Hexagonal Ti4InCN2 from first principles

Ti4InCN2 was derived from Ti4AlSiN2 (P-6m2) by replacing Si by C, then replacing Al by In.

How was it computed?
We optimised the atoms and lattice with plane-wave r2SCAN in VASP, keeping the symmetry. We then ran RPA@r2SCAN (VASP) on the result. For comparison we relaxed it with PBEsol (Quantum ESPRESSO).

Computing times, on virtual CPUs of a shared Intel Xeon server
Method | k-points | One run
r2SCAN (VASP) | 14×14×3 | not given
r2SCAN (GPAW) | 14×14×3 | 4.6 min on 8 CPUs
PBEsol (Quantum ESPRESSO) | 14×14×3 | not given
SCAN (GPAW) | 14×14×3 | 5.2 min on 4 CPUs
mBEEF (VASP) | 14×14×3 | not given
RPA@r2SCAN (VASP) | n/a | not given
One run is the wall time to compute the 8-atom cell from scratch, at fixed geometry with those k-points, plus any analysis of its bands, orbitals and charges, which differs between methods. The RPA's time for a cell covers about twenty starts of its program, on the primitive cell and several k-meshes, which count as one run.

The formation energy's elemental references include diamond-cubic C. The RPA's numerical error is about 5 meV per atom in a crystal with a clear gap and 15 in one without, or at times three times that, so it doesn't resolve smaller differences. The density of states is a broadened average over interpolated bands, and can be 20% or more from the value at the Fermi level itself.

Where are the atoms?
data_Ti4InCN2
_symmetry_space_group_name_H-M 'P-6m2'
_symmetry_Int_Tables_number 187
_cell_length_a 3.034
_cell_length_b 3.034
_cell_length_c 12.206
_cell_angle_alpha 90
_cell_angle_beta 90
_cell_angle_gamma 120
loop_
_atom_site_label
_atom_site_fract_x
_atom_site_fract_y
_atom_site_fract_z
N1 0.3333 0.6667 0.2893
In1 0.6667 0.3333 0
C1 0 0 0.5
Ti1 0.6667 0.3333 0.3904
Ti2 0 0 0.1968

What does the calculation predict?
Formation energy (eV/atom): r2SCAN gives −1.298, PBEsol gives −1.275, RPA@r2SCAN gives −1.147
Volume per atom (Å³): r2SCAN gives 12.16, PBEsol gives 11.87
Density of states at E_F (states/eV per atom): r2SCAN gives 0.44, PBEsol gives 0.45

It has no band gap in r2SCAN, and the states at the Fermi level are mainly Ti d. The tight-binding model GFN1-xTB disagrees on the volume per atom, giving 10.17 Å³.

What is known of its stability?
At 0 K, the machine-learned potential MACE-MPA-0 finds no imaginary vibration in a supercell of 32 atoms.